TiAg2Al9 (P4/mmm)

The starting structure is that of AgAl3 (Pm-3m), with 1/3 of the Ag replaced by Ti in one ordered arrangement.

Method
Our DFT code relaxed the cell in r2SCAN, with our DFT code's soft PAW datasets, plane waves to 500 eV, Gaussian smearing of 0.1 eV. A copy was also relaxed with PBEsol (our DFT code) and the machine-learned potential SevenNet-l3i5.

Computing times, on virtual CPUs of a shared AMD EPYC server
Method | k-points | One run
r2SCAN (our DFT code) | 8×8×3 | 42 s on 1 CPU
r2SCAN (VASP) | 8×8×3 | not given
PBEsol (our DFT code) | 8×8×3 | 23 s on 1 CPU
r2SCAN+D3(BJ)-ATM (our DFT code) | 8×8×3 | 30 s on 1 CPU
OFR2 (VASP) | 8×8×3 | not given
HSE06 (our DFT code) | 8×8×3 | 2 min on 4 CPUs
SevenNet-l3i5 | n/a | under 1 s on 1 CPU
One run is the wall time to compute the 12-atom cell from scratch, at fixed geometry with those k-points, plus any analysis of its bands, orbitals and charges, which differs between methods.

The density of states is a broadened average over interpolated bands, and can be 20% or more from the value at the Fermi level itself.

Structure
The crystal is tetragonal (P4/mmm). Its primitive cell in JSON:
{"lattice_angstrom": [[3.9629, 0.0, 0.0], [0.0, 3.9629, 0.0], [0.0, 0.0, 12.3763]], "species": ["Al", "Al", "Al", "Al", "Al", "Al", "Al", "Al", "Al", "Ti", "Ag", "Ag"], "fractional": [[0.0, 0.5, 0.6639], [0.5, 0.5, 0.8332], [0.5, 0.0, 0.6639], [0.0, 0.5, 0.3361], [0.5, 0.5, 0.5], [0.5, 0.0, 0.3361], [0.0, 0.5, 0.0], [0.5, 0.5, 0.1668], [0.5, 0.0, 0.0], [0.0, 0.0, 0.5], [0.0, 0.0, 0.8303], [0.0, 0.0, 0.1697]]}

Properties
Property | r2SCAN | PBEsol | SevenNet-l3i5
Formation energy (eV/atom) | −0.070 | −0.096 | −0.107
Bulk modulus (GPa) | n/a | 98 | n/a
Density of states within 0.4 eV of E_F (states/eV per atom) | 0.39 | 0.41 | n/a
Shear modulus (GPa) | n/a | 45 | n/a

Stability
At 0 K, PBEsol finds no imaginary vibration at the zone centre, though SevenNet-l3i5 finds it unstable, with imaginary vibration at the zone centre (down to 36i cm⁻¹).